Orthorhombic ZrWO5 from first principles

This crystal was built from TiWO5 (Pmc21; itself made from Ta2O5 by substitution) by replacing Ti by Zr.

We optimised the atoms and lattice with plane-wave rev-vdW-DF2 in VASP, keeping the symmetry. We then ran the hybrid HSE03 (VASP) and r2SCAN+rVV10 (VASP) on the result.

Computing times, on virtual CPUs of a shared server
Method | k-points | One run
rev-vdW-DF2 (VASP) | 7×2×4 | 2.5 min on 6 CPUs
r2SCAN+rVV10 (VASP) | 7×2×4 | 9 min on 2 CPUs
HSE03 (VASP) | 4×1×3 | 7.9 min on 4 CPUs
One run is the wall time to compute the 14-atom cell from scratch, at fixed geometry with those k-points, plus any analysis of its bands, orbitals and charges, which differs between methods.

A machine-learned potential finds that this structure, once disturbed, distorts and gains at least 194 meV per atom. Spin-orbit coupling is left out of the properties listed below, though the crystal holds W.

data_ZrWO5
_symmetry_space_group_name_H-M 'Pmc21'
_symmetry_Int_Tables_number 26
_cell_length_a 3.545
_cell_length_b 11.711
_cell_length_c 5.561
_cell_angle_alpha 90
_cell_angle_beta 90
_cell_angle_gamma 90
loop_
_atom_site_label
_atom_site_fract_x
_atom_site_fract_y
_atom_site_fract_z
O1 0 0.1628 0.848
O2 0 0.3608 0.1941
O3 0.5 0.0501 0.4084
O4 0.5 0.5188 0.4596
O5 0.5 0.7103 0.0393
Zr1 0.5 0.1004 0.7463
W1 0.5 0.3869 0.3043

Zr has 5 O at 1.97 to 2.50 Å; W has 5 O at 1.73 to 2.21 Å.

Property | Method and value
Band gap (eV) | rev-vdW-DF2 gives 1.04, HSE03 gives 1.91, r2SCAN+rVV10 gives 1.32
Formation energy (eV/atom) | rev-vdW-DF2 gives −2.586
Volume per atom (Å³) | rev-vdW-DF2 gives 16.49

In rev-vdW-DF2 the gap is indirect; the valence edge is mainly O p; the conduction edge is mainly W d.